Computed properties of ScAsO4 (I41/a)

This crystal was built from SmAsO4 (I41/a) by replacing Sm by Sc.

PBEsol: plane-wave DFT (VASP), gave the structure
MACE-MPA-0: machine-learned potential, relaxed for itself
r2SCAN: meta-GGA DFT (VASP), at the PBEsol geometry

Computing times, on virtual CPUs of a shared server
Method | k-points | One run
PBEsol (VASP) | 7×7×7 | 99 s on 2 CPUs
r2SCAN (VASP) | 7×7×7 | 6.9 min on 2 CPUs
MACE-MPA-0 | n/a | under 1 s on 1 CPU
One run is the wall time to compute the 12-atom cell from scratch, at fixed geometry with those k-points, plus any analysis of its bands, orbitals and charges, which differs between methods.

The crystal is tetragonal (I41/a). Its primitive cell in POSCAR format:
ScAsO4
1.0
4.8131 0 0
0 0 -4.8131
-2.4066 5.3343 2.4066
O As Sc
8 2 2
Direct
0.4141 0.3216 0.1635
0.0716 0.9994 0.6635
0.5919 0.6641 0.6635
0.7494 0.8419 0.1635
0.0006 0.4081 0.3365
0.1581 0.5859 0.8365
0.6784 0.2506 0.8365
0.3359 0.9284 0.3365
0.5 0.5 0
0.25 0.75 0.5
0 0 0
0.75 0.25 0.5

Sc has 8 O at 2.16 to 2.28 Å; As has 4 O at 1.73 Å.

Property | Method and value
Band gap (eV) | PBEsol gives 3.36, r2SCAN gives 4.02
Formation energy (eV/atom) | PBEsol gives −2.338, MACE-MPA-0 gives −2.378
Volume per atom (Å³) | PBEsol gives 10.30, MACE-MPA-0 gives 10.81
Bulk modulus (GPa) | MACE-MPA-0 gives 154
Harmonic-mean electron mass (m_e) | PBEsol gives 0.826, r2SCAN gives 0.844
Harmonic-mean hole mass (m_e) | r2SCAN gives 1.63

In PBEsol the gap is indirect; the valence edge is mainly O p; the conduction edge is mainly Sc d, As s and O p.

At 0 K, MACE-MPA-0 finds no imaginary vibration in a supercell of 48 atoms.